Relaxed structures: Ge3Si2

In Ge3Si2, one Ge atom in 18 (site 2 of 6) was replaced by As or Sb. All runs used one cell of 30 atoms, in which the atoms and the lattice relaxed.

Ge3Si2 (P1), relaxed in PBEsol (GPAW):
30
Lattice="-1.5214 3.9464 5.3696 1.5191 7.885 -5.3645 -8.7363 -1.9726 -5.3668" pbc="T T T"
Si -6.076 3.942 -7.52
Si -2.291 7.885 -6.392
Ge -6.434 1.971 -6.192
Ge -6.434 5.914 -6.19
Si -2.614 5.914 -5.106
Ge -4.881 1.972 -4.288
Ge -4.882 5.915 -4.286
Ge 1.114 5.914 -3.994
Si -1.174 5.914 -3.243
Ge -5.314 0.001 -2.909
Ge -5.314 3.944 -2.908
Ge -5.315 7.888 -2.906
Si -7.596 0 -2.154
Si -7.597 3.944 -2.152
Ge -1.569 3.943 -1.916
Ge -1.57 7.887 -1.914
Si -3.811 3.944 -1.026
Si -3.811 7.888 -1.024
Ge -7.954 1.973 -0.824
Ge -0.014 3.943 -0.015
Ge -0.015 7.887 -0.013
Si -4.134 1.973 0.26
Si -4.135 5.917 0.262
Ge -6.402 1.974 1.08
Ge -0.406 1.972 1.372
Ge -0.406 5.916 1.374
Si -2.694 1.973 2.123
Si -2.694 5.916 2.125
Ge -3.089 3.945 3.452
Ge -1.535 3.946 5.353

Ge3Si2 (P1), relaxed in PBE (CP2K):
30
Lattice="-1.538 3.9865 5.4266 1.536 7.9657 -5.4217 -8.8275 -1.9928 -5.4224" pbc="T T T"
Si -6.139 3.982 -7.6
Si -2.315 7.966 -6.452
Ge -6.497 1.991 -6.26
Ge -6.498 5.975 -6.258
Si -2.634 5.975 -5.161
Ge -4.923 1.992 -4.332
Ge -4.923 5.976 -4.33
Ge 1.123 5.974 -4.033
Si -1.192 5.974 -3.283
Ge -5.369 0.001 -2.933
Ge -5.369 3.985 -2.931
Ge -5.37 7.969 -2.929
Si -7.676 0 -2.177
Si -7.676 3.984 -2.175
Ge -1.593 3.983 -1.942
Ge -1.593 7.967 -1.94
Si -3.852 3.984 -1.029
Si -3.853 7.968 -1.027
Ge -8.034 1.993 -0.835
Ge -0.016 3.983 -0.017
Ge -0.016 7.968 -0.015
Si -4.17 1.993 0.262
Si -4.171 5.977 0.264
Ge -6.46 1.994 1.093
Ge -0.414 1.993 1.391
Ge -0.414 5.977 1.392
Si -2.728 1.993 2.14
Si -2.729 5.977 2.142
Ge -3.13 3.986 3.483
Ge -1.553 3.986 5.408

As substituting for Ge (site 2 of 6) in Ge3Si2 (P1), 1 in 18, relaxed in PBEsol (GPAW):
30
Lattice="-1.5309 3.9556 5.3878 1.5221 7.8673 -5.3579 -8.7689 -1.9775 -5.3785" pbc="T T T"
Si -6.098 3.914 -7.536
Si -2.294 7.871 -6.386
Ge -6.464 1.955 -6.179
As -6.466 5.9 -6.177
Si -2.607 5.896 -5.119
Ge -4.895 1.96 -4.288
Ge -4.86 5.915 -4.245
Ge 1.106 5.928 -3.979
Si -1.188 5.894 -3.241
Ge -5.326 -0.018 -2.906
Ge -5.345 3.925 -2.902
Ge -5.339 7.904 -2.883
Si -7.619 0.014 -2.174
Si -7.628 3.944 -2.147
Ge -1.579 3.929 -1.908
Ge -1.594 7.874 -1.925
Si -3.827 3.947 -1.024
Si -3.827 7.875 -1.005
Ge -7.99 1.968 -0.808
Ge -0.017 3.936 -0.001
Ge -0.075 7.894 0.018
Si -4.146 1.975 0.257
Si -4.154 5.91 0.277
Ge -6.415 1.985 1.076
Ge -0.421 1.959 1.382
Ge -0.407 5.902 1.396
Si -2.712 1.983 2.122
Si -2.704 5.925 2.132
Ge -3.108 3.952 3.456
Ge -1.547 3.962 5.357

As substituting for Ge (site 2 of 6) in Ge3Si2 (P1), 1 in 18, relaxed in PBE (CP2K):
30
Lattice="-1.5472 3.998 5.449 1.5393 7.9511 -5.4182 -8.8618 -1.9996 -5.4387" pbc="T T T"
Si -6.162 3.954 -7.623
Si -2.32 7.955 -6.449
Ge -6.528 1.975 -6.253
As -6.529 5.96 -6.251
Si -2.624 5.959 -5.175
Ge -4.937 1.981 -4.336
Ge -4.899 5.976 -4.288
Ge 1.115 5.992 -4.02
Si -1.205 5.957 -3.283
Ge -5.381 -0.017 -2.932
Ge -5.4 3.965 -2.925
Ge -5.394 7.988 -2.908
Si -7.7 0.014 -2.201
Si -7.709 3.985 -2.172
Ge -1.621 7.958 -1.953
Ge -1.604 3.971 -1.937
Si -3.869 3.988 -1.026
Si -3.87 7.961 -1.007
Ge -8.071 1.989 -0.821
Ge -0.018 3.979 -0.004
Ge -0.081 7.978 0.016
Si -4.182 1.995 0.26
Si -4.188 5.973 0.279
Ge -6.473 2.006 1.09
Ge -0.428 1.981 1.401
Ge -0.416 5.964 1.418
Si -2.746 2.003 2.141
Si -2.74 5.986 2.152
Ge -3.149 3.993 3.49
Ge -1.565 4.006 5.416

Sb substituting for Ge (site 2 of 6) in Ge3Si2 (P1), 1 in 18, relaxed in PBEsol (GPAW):
30
Lattice="-1.5351 3.9647 5.4095 1.5332 7.9189 -5.4023 -8.7942 -1.9824 -5.4001" pbc="T T T"
Si -6.092 3.835 -7.648
Si -2.301 7.925 -6.43
Ge -6.48 1.95 -6.211
Sb -6.48 5.943 -6.212
Si -2.578 5.944 -5.149
Ge -4.888 1.986 -4.327
Ge -4.784 5.929 -4.18
Ge 1.096 5.97 -4.024
Si -1.185 5.938 -3.258
Ge -5.314 0.007 -2.941
Ge -5.347 3.924 -2.888
Ge -5.325 7.952 -2.909
Si -7.62 0.119 -2.261
Si -7.648 3.966 -2.164
Ge -1.624 7.925 -1.964
Ge -1.591 3.957 -1.938
Si -3.828 3.955 -1.014
Si -3.841 7.923 -1.013
Ge -8.01 2.005 -0.82
Ge -0.026 3.967 -0.033
Ge -0.194 7.91 0.036
Si -4.15 1.98 0.268
Si -4.15 5.941 0.264
Ge -6.431 1.99 1.076
Ge -0.43 1.988 1.353
Ge -0.431 5.904 1.416
Si -2.717 1.99 2.138
Si -2.729 5.936 2.146
Ge -3.128 3.961 3.477
Ge -1.549 3.971 5.375

Sb substituting for Ge (site 2 of 6) in Ge3Si2 (P1), 1 in 18, relaxed in PBE (CP2K):
30
Lattice="-1.5618 4.0317 5.4806 1.5325 7.9814 -5.4288 -8.945 -2.0041 -5.4792" pbc="T T T"
Si -6.212 3.863 -7.733
Si -2.367 7.999 -6.469
Ge -6.598 1.953 -6.284
Sb -6.61 5.988 -6.262
Si -2.632 5.992 -5.182
Ge -4.97 2.006 -4.374
Ge -4.867 5.994 -4.21
Ge 1.091 6.014 -4.038
Si -1.226 5.996 -3.279
Ge -5.413 0.006 -2.969
Ge -5.451 3.965 -2.905
Ge -5.438 8.033 -2.911
Si -7.752 0.135 -2.299
Si -7.788 4.02 -2.19
Ge -1.685 8.003 -1.962
Ge -1.639 3.99 -1.949
Si -3.905 4.007 -1.013
Si -3.927 8.018 -0.996
Ge -8.146 2.035 -0.833
Ge -0.035 4.017 -0.026
Ge -0.219 8.006 0.057
Si -4.217 2.007 0.275
Si -4.226 6.012 0.286
Ge -6.53 2.037 1.086
Ge -0.444 2.015 1.383
Ge -0.457 5.974 1.457
Si -2.77 2.03 2.155
Si -2.79 6.018 2.18
Ge -3.193 4.019 3.521
Ge -1.577 4.048 5.44
